Relaxed structures: TiTaNi2Si2

Films of TiTaNi2Si2 with (010) faces were cut to different thicknesses. Each has the bulk's composition, and bare surfaces. Indices refer to the conventional cell of the ordered crystal (Amm2). The in-plane lattice was held at the bulk's, and all atoms relaxed.

TiTaNi2Si2 (Amm2), relaxed in PBEsol:
{"group": "Amm2", "cell": {"a": 3.207, "b": 3.931, "c": 12.718}, "sites": [["Ni", "2a", 0, 0, 0.4272], ["Ni", "2b", 0.5, 0, 0.2683], ["Si", "2a", 0, 0, 0.7402], ["Si", "2b", 0.5, 0, 0.5576], ["Ta", "2b", 0.5, 0, 0.9079], ["Ti", "2a", 0, 0, 0.0989]]}

The (010) surface of TiTaNi2Si2 (Amm2), 3.9 Å film, relaxed in r2SCAN:
12
Lattice="12.8042 0 0 0 3.2304 0 0 0 14.9692" pbc="T T F"
Ti 5.166 0 6.302
Ni 0.895 0 6.521
Si 11.917 1.615 6.549
Ni 3.063 1.615 6.623
Si 9.824 0 6.693
Ta 7.547 1.615 6.651
Si 3.422 0 8.277
Ta 1.145 1.615 8.319
Ni 9.465 1.615 8.346
Ni 7.297 0 8.449
Si 5.515 1.615 8.42
Ti 11.568 0 8.668

The (010) surface of TiTaNi2Si2 (Amm2), 3.9 Å film, relaxed in PBEsol:
12
Lattice="12.7161 0 0 0 3.2083 0 0 0 14.9692" pbc="T T F"
Ti 5.126 0 6.342
Ni 0.913 0 6.491
Si 11.85 1.604 6.504
Ni 3.023 1.604 6.604
Si 9.747 0 6.681
Ta 7.489 1.604 6.669
Si 3.389 0 8.288
Ta 1.131 1.604 8.3
Ni 9.381 1.604 8.365
Ni 7.271 0 8.478
Si 5.492 1.604 8.465
Ti 11.484 0 8.627

The (010) surface of TiTaNi2Si2 (Amm2), 5.9 Å film, relaxed in r2SCAN:
18
Lattice="12.8042 0 0 0 3.2304 0 0 0 16.9385" pbc="T T F"
Ta 7.424 1.615 6.368
Si 12.224 1.615 6.44
Ni 1.087 0 6.558
Ti 5.133 0 6.613
Si 9.479 0 6.811
Ni 3.083 1.615 6.788
Si 3.325 0 8.469
Ni 7.407 0 8.469
Ti 11.479 0 8.469
Ta 1.149 1.615 8.469
Si 5.783 1.615 8.469
Ni 9.234 1.615 8.469
Si 9.479 0 10.128
Ni 3.083 1.615 10.15
Ti 5.133 0 10.325
Ni 1.087 0 10.38
Si 12.224 1.615 10.499
Ta 7.424 1.615 10.57

The (010) surface of TiTaNi2Si2 (Amm2), 5.9 Å film, relaxed in PBEsol:
18
Lattice="12.7161 0 0 0 3.2083 0 0 0 16.9385" pbc="T T F"
Ta 7.404 1.604 6.387
Si 12.062 1.604 6.432
Ni 1.047 0 6.557
Ti 5.11 0 6.607
Si 9.495 0 6.754
Ni 3.043 1.604 6.785
Si 3.305 0 8.469
Ni 7.366 0 8.469
Ti 11.405 0 8.469
Ta 1.104 1.604 8.469
Si 5.73 1.604 8.469
Ni 9.212 1.604 8.469
Si 9.495 0 10.184
Ni 3.043 1.604 10.153
Ti 5.11 0 10.332
Ni 1.047 0 10.381
Si 12.062 1.604 10.506
Ta 7.404 1.604 10.551

The (010) surface of TiTaNi2Si2 (Amm2), 7.9 Å film, relaxed in r2SCAN:
24
Lattice="12.8042 0 0 0 3.2304 0 0 0 18.9077" pbc="T T F"
Ta 7.309 1.615 6.359
Si 12.338 1.615 6.402
Ni 1.18 0 6.52
Ti 5.044 0 6.625
Si 9.342 0 6.834
Ni 3.141 1.615 6.858
Ni 7.343 0 8.406
Ti 11.568 0 8.352
Ta 1.214 1.615 8.452
Si 5.681 1.615 8.538
Ni 9.294 1.615 8.462
Si 3.371 0 8.651
Si 9.773 0 10.257
Ni 2.892 1.615 10.446
Si 12.083 1.615 10.37
Ni 0.941 0 10.501
Ta 7.616 1.615 10.455
Ti 5.166 0 10.556
Si 2.94 0 12.074
Ni 9.543 1.615 12.05
Ti 11.446 0 12.282
Ni 7.582 0 12.388
Ta 0.907 1.615 12.549
Si 5.936 1.615 12.505

The (010) surface of TiTaNi2Si2 (Amm2), 7.9 Å film, relaxed in PBEsol:
24
Lattice="12.7161 0 0 0 3.2083 0 0 0 18.9077" pbc="T T F"
Ta 7.446 1.604 6.399
Ni 0.94 0 6.503
Si 11.906 1.604 6.515
Ti 5.089 0 6.571
Ni 3.046 1.604 6.732
Si 9.539 0 6.827
Ni 7.371 0 8.426
Ta 1.153 1.604 8.383
Si 5.72 1.604 8.443
Si 3.322 0 8.501
Ni 9.28 1.604 8.548
Ti 11.482 0 8.575
Ti 5.124 0 10.333
Si 9.68 0 10.407
Ni 2.922 1.604 10.359
Ni 1.013 0 10.482
Ta 7.511 1.604 10.525
Si 12.078 1.604 10.465
Si 3.181 0 12.081
Ni 9.404 1.604 12.175
Ti 11.448 0 12.337
Ni 7.298 0 12.405
Si 5.548 1.604 12.392
Ta 1.088 1.604 12.509
